Relaxed structures: SrRu2SnO6

In SrRu2SnO6 at 8 GPa, every Ru atom was replaced by Al or Fe. Each began in the structure of SrRu2SnO6, and the atoms and the lattice relaxed at 8 GPa within its symmetry.

SrAl2SnO6 (P4/mmm), at 8 GPa, relaxed in LDA (VASP):
{"group": "P4/mmm", "cell": {"a": 3.659, "c": 7.195}, "sites": [["Al", "2g", 0, 0, 0.2476], ["O", "1a", 0, 0, 0], ["O", "1b", 0, 0, 0.5], ["O", "4i", 0, 0.5, 0.2252], ["Sn", "1c", 0.5, 0.5, 0], ["Sr", "1d", 0.5, 0.5, 0.5]]}

SrFe2SnO6 (P4/mmm), at 8 GPa, spin-polarized, relaxed in LDA (VASP):
{"group": "P4/mmm", "cell": {"a": 3.682, "c": 7.34}, "sites": [["Fe", "2g", 0, 0, 0.2517], ["O", "1a", 0, 0, 0], ["O", "1b", 0, 0, 0.5], ["O", "4i", 0, 0.5, 0.2362], ["Sn", "1c", 0.5, 0.5, 0], ["Sr", "1d", 0.5, 0.5, 0.5]]}
